Relaxed structures: Cu6InSi

One point defect at a time was put into Cu6InSi: Cu vacancy (site 3 of 4); Si-on-Cu antisite (site 4 of 4); In vacancy. The perfect cell has 32 atoms. Its lattice was held, and the atoms relaxed.

Cu6InSi (Pmm2), relaxed in r2SCAN:
{"group": "Pmm2", "cell": {"a": 4.165, "b": 5.415, "c": 4.523}, "sites": [["Cu", "1a", 0, 0, 0.9995], ["Cu", "1d", 0.5, 0.5, 0.6394], ["Cu", "2g", 0, 0.2299, 0.5156], ["Cu", "2h", 0.5, 0.2278, 0.1825], ["In", "1b", 0, 0.5, 0.0231], ["Si", "1c", 0.5, 0, 0.6808]]}

Cu6InSi (Pmm2), relaxed in PBEsol:
{"group": "Pmm2", "cell": {"a": 4.154, "b": 5.377, "c": 4.511}, "sites": [["Cu", "1a", 0, 0, 0.0006], ["Cu", "1d", 0.5, 0.5, 0.6415], ["Cu", "2g", 0, 0.231, 0.5147], ["Cu", "2h", 0.5, 0.2293, 0.1827], ["In", "1b", 0, 0.5, 0.0209], ["Si", "1c", 0.5, 0, 0.6811]]}

A neutral Cu vacancy (site 3 of 4) in Cu6InSi (Pmm2), 32-atom cell, relaxed in r2SCAN:
31
Lattice="-4.1652 -5.4148 -4.5235 4.1652 5.4148 -4.5235 4.1652 -5.4148 4.5235" pbc="T T T"
Cu 0 -1.064 -6.807
Cu 2.091 1.177 -5.371
Cu -2.093 -4.161 -5.343
Cu 2.093 -4.161 -5.343
Cu 2.094 -1.265 -5.34
In 0 -2.702 -4.628
Cu 4.165 -5.402 -4.489
Cu 0 -0.01 -4.479
Si -2.07 -5.422 -3.088
Si 2.07 -5.422 -3.088
Si 2.077 0.022 -3.065
Cu -2.064 -2.733 -2.867
Cu 2.064 -2.733 -2.867
Cu 0 -6.731 -2.361
Cu 4.165 -1.193 -2.352
Cu 0 -4.214 -2.329
Cu 0 -1.209 -2.303
Cu 4.165 1.272 -2.341
Cu 2.071 -6.68 -0.817
Cu 2.074 -4.238 -0.847
Cu 2.093 -1.235 -0.826
Cu 6.237 -1.235 -0.826
In 4.165 -2.788 -0.277
In 0 -2.698 -0.103
In 0 -8.161 -0.002
Cu 0 -5.428 -0.005
Cu 4.165 -0.025 -0.005
Si 2.088 -5.393 1.459
Cu 2.083 -2.685 1.602
Cu 6.248 -2.685 1.602
Cu 4.165 -4.102 2.184

A neutral Cu vacancy (site 3 of 4) in Cu6InSi (Pmm2), 32-atom cell, relaxed in PBEsol:
31
Lattice="-4.1539 -5.3768 -4.5109 4.1539 5.3768 -4.5109 4.1539 -5.3768 4.5109" pbc="T T T"
Cu 0 -1.074 -6.79
Cu 2.085 1.169 -5.355
Cu -2.088 -4.118 -5.335
Cu 2.088 -4.118 -5.335
Cu 2.09 -1.273 -5.329
In 0 -2.685 -4.596
Cu 4.154 -5.367 -4.488
In 4.154 -2.732 -4.487
Cu 0 -0.014 -4.475
Si -2.071 -5.375 -3.079
Si 2.071 -5.375 -3.079
Si 2.071 0.02 -3.06
Cu -2.059 -2.713 -2.859
Cu 2.059 -2.713 -2.859
Cu 0 -6.694 -2.348
Cu 0 -4.184 -2.316
Cu 0 -1.201 -2.294
Cu 4.154 -1.178 -2.337
Cu 4.154 1.278 -2.33
Cu 2.064 -6.65 -0.818
Cu 2.069 -4.208 -0.845
Cu 2.087 -1.228 -0.821
Cu 6.221 -1.228 -0.821
In 4.154 -2.769 -0.274
In 0 -2.681 -0.099
Cu 0 -5.394 -0.01
Cu 4.154 -0.022 -0.007
Si 2.083 -5.357 1.451
Cu 2.078 -2.664 1.58
Cu 6.23 -2.664 1.58
Cu 4.154 -4.062 2.18

A neutral Si-on-Cu antisite (site 4 of 4) in Cu6InSi (Pmm2), 32-atom cell, relaxed in r2SCAN:
32
Lattice="-4.1652 -5.4148 -4.5235 4.1652 5.4148 -4.5235 4.1652 -5.4148 4.5235" pbc="T T T"
Cu -0.019 -1.209 -6.834
Si 2.083 0.897 -5.66
Cu -2.083 -4.389 -5.326
Cu 2.083 -4.001 -5.321
Cu 2.083 -1.427 -5.309
In -0.163 -2.696 -4.646
In 3.97 2.733 -4.575
Cu 0.021 -5.403 -4.51
Cu 4.144 -5.403 -4.51
Cu 0.099 0.04 -4.517
Cu 4.066 0.04 -4.517
Si -2.083 -5.699 -3.257
Si 2.083 -5.332 -3.09
Cu 2.083 -2.713 -3.006
Si 2.083 -0.095 -2.961
Cu 0.019 -6.623 -2.31
Cu 0.018 -4.113 -2.33
Cu 4.147 -4.113 -2.33
Cu -0.006 -1.271 -2.341
Cu 4.172 -1.271 -2.341
Cu 4.157 1.219 -2.315
Cu 6.248 -0.988 -0.905
Cu 2.083 -6.381 -0.821
Cu 2.083 -3.982 -0.78
Cu 2.083 -1.453 -0.847
In 0.163 -8.111 -0.123
In 4.36 -2.682 -0.052
Si 2.083 -5.328 1.409
Cu 2.083 -2.748 1.545
Cu 2.083 -8.077 1.768
Cu 6.248 -2.693 1.905
Cu 4.173 -4.196 2.209

A neutral Si-on-Cu antisite (site 4 of 4) in Cu6InSi (Pmm2), 32-atom cell, relaxed in PBEsol:
32
Lattice="-4.1539 -5.3768 -4.5109 4.1539 5.3768 -4.5109 4.1539 -5.3768 4.5109" pbc="T T T"
Cu -0.022 -1.229 -6.824
Si 2.077 1.173 -5.487
Cu -2.077 -4.131 -5.308
Cu 2.077 -4.14 -5.322
Cu 2.077 -1.228 -5.315
In -0.001 -2.681 -4.613
Cu 0.008 -5.37 -4.515
Cu 4.146 -5.37 -4.515
Cu 0.048 0.035 -4.511
Cu 4.106 0.035 -4.511
Si -2.077 -5.519 -3.188
Si 2.077 -5.359 -3.067
Si 2.077 -0.021 -2.964
Cu 2.077 -2.703 -2.914
Cu 2.077 2.683 -2.886
Cu 0.022 -6.606 -2.313
Cu -0.021 -4.119 -2.315
Cu 4.174 -4.119 -2.315
Cu -0.016 -1.25 -2.33
Cu 4.169 -1.25 -2.33
Cu 4.152 1.235 -2.308
Cu 2.077 -1.254 -0.867
Cu 2.077 -6.595 -0.804
Cu 2.077 -4.15 -0.828
Cu 6.231 -1.223 -0.819
In 0.001 -8.058 -0.102
In 0.027 -2.664 -0.058
In 4.127 -2.664 -0.058
Si 2.077 -5.364 1.445
Cu 2.077 -8.036 1.596
Cu 2.077 -2.696 1.658
Cu 4.156 -4.142 2.202

A neutral In vacancy in Cu6InSi (Pmm2), 32-atom cell, relaxed in r2SCAN:
{"group": "Imm2", "cell": {"a": 8.33, "b": 10.83, "c": 9.047}, "sites": [["Cu", "4c", 0.2452, 0.5, 0.3167], ["Cu", "4c", 0.2481, 0, 0.3266], ["Cu", "4d", 0, 0.1297, 0.2569], ["Cu", "4d", 0, 0.1497, 0.7538], ["Cu", "4d", 0, 0.2492, 0.0009], ["Cu", "4d", 0, 0.256, 0.5], ["Cu", "4d", 0, 0.3624, 0.2626], ["Cu", "4d", 0, 0.3798, 0.755], ["Cu", "8e", 0.2401, 0.3779, 0.5859], ["Cu", "8e", 0.25, 0.1459, 0.5918], ["In", "2a", 0, 0, 0.5214], ["In", "2a", 0, 0, 0.9995], ["In", "2b", 0, 0.5, 0.0222], ["Si", "8e", 0.2481, 0.2536, 0.3421]]}

A neutral In vacancy in Cu6InSi (Pmm2), 32-atom cell, relaxed in PBEsol:
{"group": "Imm2", "cell": {"a": 8.308, "b": 10.754, "c": 9.022}, "sites": [["Cu", "4c", 0.2456, 0.5, 0.3194], ["Cu", "4c", 0.2478, 0, 0.326], ["Cu", "4d", 0, 0.1311, 0.2561], ["Cu", "4d", 0, 0.1478, 0.7542], ["Cu", "4d", 0, 0.2493, 0.0018], ["Cu", "4d", 0, 0.2559, 0.5007], ["Cu", "4d", 0, 0.3654, 0.264], ["Cu", "4d", 0, 0.3794, 0.7537], ["Cu", "8e", 0.2398, 0.378, 0.5848], ["Cu", "8e", 0.2499, 0.3557, 0.0926], ["In", "2a", 0, 0, 0.0003], ["In", "2a", 0, 0, 0.519], ["In", "2b", 0, 0.5, 0.0197], ["Si", "8e", 0.2484, 0.2522, 0.3418]]}
